Computed properties of LaPtTe (P-6m2)

This crystal was modelled from LaPdTe (P-6m2) by replacing Pd by Pt.

Method
Structure relaxed by r2SCAN in our DFT code. Relaxed separately: the hybrid HSE06 (our DFT code).

Computing times, on virtual CPUs of a shared AMD EPYC server
Method | k-points | One run
r2SCAN (our DFT code) | 9×9×9 | 23 s on 1 CPU
r2SCAN (VASP) | 9×9×9 | not given
r2SCAN+rVV10 (VASP) | 9×9×9 | not given
HSE06 (our DFT code) | 7×7×7 | 49 s on 2 CPUs
HSE12 (our DFT code) | 7×7×7 | 52 s on 2 CPUs
RPA@r2SCAN (VASP) | n/a | not given
One run is the wall time to compute the 3-atom cell from scratch, at fixed geometry with those k-points, plus any analysis of its bands, orbitals and charges, which differs between methods. The RPA's time for a cell covers about twenty starts of its program, on the primitive cell and several k-meshes, which count as one run.

The plasma energy is the unscreened one, from the bands' slopes on the Fermi surface, which was sampled on a fine grid of its own, and not on the k-mesh. It is not the plasmon's energy, which is shifted by transitions between bands. Among metals that have been measured, Drude fits to optical data mostly come within 10% of such values for simple and noble metals. They are up to about 40% lower for transition metals and their compounds, and lower still for strongly correlated ones. The mean over directions is a root mean square. Spin-orbit coupling can matter with Pt: in tests on metals with 5d elements, it lowered the plasma energy by 5% typically and 17% at most. The product ρλ of resistivity and mean free path follows from the Fermi surface alone, which was sampled on a fine grid of its own, and not on the k-mesh. It assumes one mean free path λ for all electrons, and gives neither ρ nor λ by itself. The smaller it is, the less resistivity a thin film's or wire's surfaces add. As a guide to real films it is rough: among metals that have been measured, fits to resistivity against thickness match it for some, and are larger for most, at times tenfold. The mean over directions is a harmonic one, and can be far from the value in any one direction: here the values in the basal plane and along c differ by a factor of up to 2.4. Spin-orbit coupling can matter with Pt: in tests on W and Pt, it raised ρλ by 10 to 25%. HSE06 tends to make a metal's bands too wide and its moments too large, so a GGA is often nearer to measurement.

Structure
The crystal is hexagonal (P-6m2). Its primitive cell in extended XYZ format, in Å:
3
Lattice="4.5607 0 0 -2.2803 3.9496 0 0 0 4.244" pbc="T T T"
Pt 0 2.633 2.122
Te 2.28 1.317 2.122
La 0 0 0

Properties
Property | r2SCAN | HSE06
Formation energy (eV/atom) | −1.291 | −1.388
Volume per atom (Å³) | 25.48 | 25.17
Drude plasma energy (mean over directions), in eV | 3.46 | n/a
Resistivity times mean free path, ρλ (mean over directions), in 10⁻¹⁶ Ω m² | 16.8 | n/a

It has no band gap in r2SCAN. It has none in HSE06 or HSE12 either.

Stability
At 0 K, r2SCAN finds it unstable, with imaginary vibration at the zone centre (down to 42i cm⁻¹). The RPA's numerical error is about 5 meV per atom in a crystal with a clear gap and 15 in one without, or at times three times that, so it doesn't resolve smaller differences. In RPA@r2SCAN (VASP), at the r2SCAN geometry, this crystal's formation energy from the elements is −1.192 eV/atom.